Relaxed structures: Mg3ZnF8

One point defect at a time was put into Mg3ZnF8: F vacancy (site 1 of 3); F vacancy (site 2 of 3). The perfect cell has 36 atoms. Its lattice was held, and the atoms relaxed.

A neutral F vacancy (site 1 of 3) in Mg3ZnF8 (Immm), 36-atom cell, spin-polarized, relaxed in PBEsol (VASP):
{"group": "Imm2", "cell": {"a": 6.586, "b": 18.46, "c": 6.568}, "sites": [["F", "2a", 0, 0, 0.3056], ["F", "2a", 0, 0, 0.6925], ["F", "2b", 0, 0.5, 0.6896], ["F", "4d", 0, 0.1662, 0.6965], ["F", "4d", 0, 0.1664, 0.3043], ["F", "4d", 0, 0.332, 0.3075], ["F", "4d", 0, 0.3326, 0.695], ["F", "8e", 0.1985, 0.4189, 0.9994], ["F", "8e", 0.1991, 0.2482, 0.0007], ["F", "8e", 0.1993, 0.0857, 0.9998], ["Mg", "2b", 0, 0.5, 0.9942], ["Mg", "4d", 0, 0.0836, 0.4998], ["Mg", "4d", 0, 0.1669, 0.0004], ["Mg", "4d", 0, 0.2487, 0.5014], ["Mg", "4d", 0, 0.4154, 0.501], ["Zn", "2a", 0, 0, 0.9986], ["Zn", "4d", 0, 0.3333, 0.0018]]}

A neutral F vacancy (site 2 of 3) in Mg3ZnF8 (Immm), 36-atom cell, spin-polarized, relaxed in PBEsol (VASP):
{"group": "Imm2", "cell": {"a": 6.586, "b": 18.46, "c": 6.568}, "sites": [["F", "2a", 0, 0, 0.6744], ["F", "2b", 0, 0.5, 0.2971], ["F", "2b", 0, 0.5, 0.6918], ["F", "4d", 0, 0.1666, 0.3077], ["F", "4d", 0, 0.1705, 0.7003], ["F", "4d", 0, 0.3339, 0.3016], ["F", "4d", 0, 0.3344, 0.69], ["F", "8e", 0.1989, 0.2479, 0.001], ["F", "8e", 0.1991, 0.0851, 0.9942], ["F", "8e", 0.2008, 0.4186, 0.9924], ["Mg", "2b", 0, 0.5, 0.9954], ["Mg", "4d", 0, 0.0876, 0.5178], ["Mg", "4d", 0, 0.1659, 0.0033], ["Mg", "4d", 0, 0.2512, 0.4977], ["Mg", "4d", 0, 0.4179, 0.4942], ["Zn", "2a", 0, 0, 0.0686], ["Zn", "4d", 0, 0.333, 0.9951]]}
